Relaxed structures: GaAlP2

Films of GaAlP2 were cut with (0001) or (11-20) faces. Each has the bulk's composition, and bare surfaces. The in-plane lattice was held at the bulk's, and all atoms relaxed.

GaAlP2 (R-3m), relaxed in SG4 (VASP):
{"group": "R-3m", "cell": {"a": 3.824, "c": 38.675}, "sites": [["Al", "6c", 0, 0, 0.4665], ["Ga", "6c", 0, 0, 0.0316], ["P", "6c", 0, 0, 0.2228], ["P", "6c", 0, 0, 0.2797]]}

GaAlP2 (R-3m), relaxed in r2SCAN+D4 (our DFT code):
{"group": "R-3m", "cell": {"a": 3.837, "c": 38.663}, "sites": [["Al", "6c", 0, 0, 0.4664], ["Ga", "6c", 0, 0, 0.0316], ["P", "6c", 0, 0, 0.2226], ["P", "6c", 0, 0, 0.2798]]}

The (0001) surface of GaAlP2 (R-3m), 12.9 Å film, relaxed in r2SCAN (our DFT code):
8
Lattice="3.8523 0 0 -1.9262 3.3362 0 0 0 23.3126" pbc="T T F"
Al 0 2.224 6.476
P 0 0 7.306
P 0 0 9.592
Ga 1.926 1.112 10.423
Ga 1.926 1.112 12.889
P 0 2.224 13.72
P 0 2.224 16.007
Al 0 0 16.836

The (0001) surface of GaAlP2 (R-3m), 12.9 Å film, relaxed in PBEsol (our DFT code):
8
Lattice="3.8391 0 0 -1.9196 3.3248 0 0 0 23.3126" pbc="T T F"
Al 0 2.217 6.479
P 0 0 7.326
P 0 0 9.601
Ga 1.92 1.108 10.427
Ga 1.92 1.108 12.886
P 0 2.217 13.712
P 0 2.217 15.987
Al 0 0 16.833

The (0001) surface of GaAlP2 (R-3m), 12.9 Å film, relaxed in SG4 (VASP):
8
Lattice="3.8239 0 0 -1.9119 3.3116 0 0 0 23.3126" pbc="T T F"
Al 0 2.208 6.487
P 0 0 7.34
P 0 0 9.601
Ga 1.912 1.104 10.428
Ga 1.912 1.104 12.885
P 0 2.208 13.712
P 0 2.208 15.973
Al 0 0 16.826

The (0001) surface of GaAlP2 (R-3m), 12.9 Å film, relaxed in r2SCAN+D4 (our DFT code):
8
Lattice="3.8369 0 0 -1.9185 3.3229 0 0 0 23.3126" pbc="T T F"
Al 0 2.215 6.487
P 0 0 7.322
P 0 0 9.6
Ga 1.918 1.108 10.428
Ga 1.918 1.108 12.884
P 0 2.215 13.712
P 0 2.215 15.991
Al 0 0 16.826

The (11-20) surface of GaAlP2 (R-3m), 9.6 Å film, relaxed in r2SCAN (our DFT code):
40
Lattice="13.1174 -0.0048 0 -1.129 6.5762 0 0 0 20.6782" pbc="T T F"
P 1.887 1.328 6.306
P 4.026 1.961 6.3
P 7.962 4.611 6.3
P 10.102 5.243 6.306
Al 5.289 0.168 6.938
Ga 0.643 3.134 6.92
Ga 11.345 3.438 6.92
Al 6.699 6.403 6.938
Al 4.719 3.004 8.329
Al 7.27 3.568 8.329
Ga 1.196 0.29 8.35
P 8.517 1.5 8.428
P 10.686 1.777 8.437
P 1.303 4.795 8.437
P 3.472 5.071 8.428
Ga 10.793 6.281 8.35
Al 7.847 0.204 10.339
P 1.869 1.444 10.339
P 4.053 1.855 10.339
Ga 11.341 3.078 10.339
Ga 0.647 3.494 10.339
P 7.936 4.716 10.339
P 10.12 5.127 10.339
Al 4.141 6.367 10.339
P 10.686 1.777 12.241
P 1.303 4.795 12.241
Ga 1.196 0.29 12.328
P 8.517 1.5 12.25
Al 4.719 3.004 12.349
Al 7.27 3.568 12.349
P 3.472 5.071 12.25
Ga 10.793 6.281 12.328
Al 5.289 0.168 13.741
Al 6.699 6.403 13.741
Ga 0.643 3.134 13.758
Ga 11.345 3.438 13.758
P 1.887 1.328 14.372
P 4.026 1.961 14.378
P 7.962 4.611 14.378
P 10.102 5.243 14.372

The (11-20) surface of GaAlP2 (R-3m), 9.6 Å film, relaxed in PBEsol (our DFT code):
40
Lattice="13.1 0 0 -1.1251 6.5537 0 0 0 20.6782" pbc="T T F"
P 1.893 1.314 6.303
P 4.021 1.98 6.296
P 7.954 4.574 6.296
P 10.082 5.239 6.303
Al 5.289 0.214 7.015
Ga 0.641 3.104 6.958
Ga 11.334 3.45 6.958
Al 6.686 6.34 7.015
Al 4.713 2.999 8.336
Al 7.262 3.554 8.336
Ga 1.193 0.298 8.352
P 8.514 1.499 8.443
P 10.681 1.77 8.45
P 1.294 4.784 8.45
P 3.46 5.055 8.443
Ga 10.782 6.256 8.352
Al 7.835 0.199 10.339
P 1.86 1.439 10.339
P 4.042 1.858 10.339
Ga 11.332 3.072 10.339
Ga 0.643 3.482 10.339
P 7.933 4.695 10.339
P 10.115 5.115 10.339
Al 4.14 6.355 10.339
P 8.514 1.499 12.235
P 10.681 1.77 12.228
P 1.294 4.784 12.228
P 3.46 5.055 12.235
Ga 1.193 0.298 12.327
Al 4.713 2.999 12.342
Al 7.262 3.554 12.342
Ga 10.782 6.256 12.327
Al 5.289 0.214 13.664
Ga 0.641 3.104 13.721
Ga 11.334 3.45 13.721
Al 6.686 6.34 13.664
P 1.893 1.314 14.375
P 4.021 1.98 14.382
P 7.954 4.574 14.382
P 10.082 5.239 14.375

The (11-20) surface of GaAlP2 (R-3m), 9.6 Å film, relaxed in SG4 (VASP):
40
Lattice="13.0805 0.0056 0 -1.1206 6.5277 0 0 0 20.6782" pbc="T T F"
P 1.904 1.307 6.308
P 4.019 1.991 6.304
P 7.941 4.542 6.304
P 10.056 5.226 6.308
Ga 0.643 3.079 6.98
Ga 11.317 3.454 6.98
Al 5.288 0.256 7.083
Al 6.672 6.277 7.083
Al 4.702 3.002 8.346
Al 7.258 3.531 8.346
Ga 1.194 0.299 8.353
Ga 10.766 6.235 8.353
P 8.513 1.49 8.453
P 10.666 1.769 8.459
P 1.294 4.765 8.459
P 3.447 5.043 8.453
Al 7.824 0.194 10.339
P 1.859 1.432 10.339
P 4.03 1.861 10.339
Ga 11.317 3.066 10.339
Ga 0.643 3.467 10.339
P 7.93 4.673 10.339
P 10.101 5.101 10.339
Al 4.136 6.339 10.339
P 8.513 1.49 12.225
P 10.666 1.769 12.219
P 1.294 4.765 12.219
P 3.447 5.043 12.225
Ga 1.194 0.299 12.325
Al 4.702 3.002 12.332
Al 7.258 3.531 12.332
Ga 10.766 6.235 12.325
Al 5.288 0.256 13.596
Al 6.672 6.277 13.596
Ga 0.643 3.079 13.698
Ga 11.317 3.454 13.698
P 1.904 1.307 14.37
P 4.019 1.991 14.374
P 7.941 4.542 14.374
P 10.056 5.226 14.37

The (11-20) surface of GaAlP2 (R-3m), 9.6 Å film, relaxed in r2SCAN+D4 (our DFT code):
40
Lattice="13.0761 -0.0028 0 -1.1245 6.5499 0 0 0 20.6782" pbc="T T F"
P 1.88 1.317 6.312
P 4.013 1.961 6.304
P 7.939 4.586 6.304
P 10.072 5.23 6.312
Al 5.273 0.172 6.942
Ga 0.641 3.119 6.928
Ga 11.311 3.428 6.928
Al 6.679 6.376 6.942
Al 4.705 2.994 8.333
Al 7.247 3.553 8.333
Ga 1.192 0.289 8.357
P 8.49 1.493 8.434
P 10.654 1.772 8.444
P 1.298 4.775 8.444
P 3.462 5.054 8.434
Ga 10.76 6.258 8.357
Al 7.821 0.203 10.339
P 1.862 1.438 10.339
P 4.041 1.852 10.339
Ga 11.307 3.067 10.339
Ga 0.645 3.48 10.339
P 7.911 4.696 10.339
P 10.089 5.109 10.339
Al 4.13 6.344 10.339
P 8.49 1.493 12.244
P 10.654 1.772 12.235
P 1.298 4.775 12.235
P 3.462 5.054 12.244
Ga 1.192 0.289 12.321
Al 4.705 2.994 12.345
Al 7.247 3.553 12.345
Ga 10.76 6.258 12.321
Al 5.273 0.172 13.736
Al 6.679 6.376 13.736
Ga 0.641 3.119 13.75
Ga 11.311 3.428 13.75
P 1.88 1.317 14.366
P 4.013 1.961 14.375
P 7.939 4.586 14.375
P 10.072 5.23 14.366
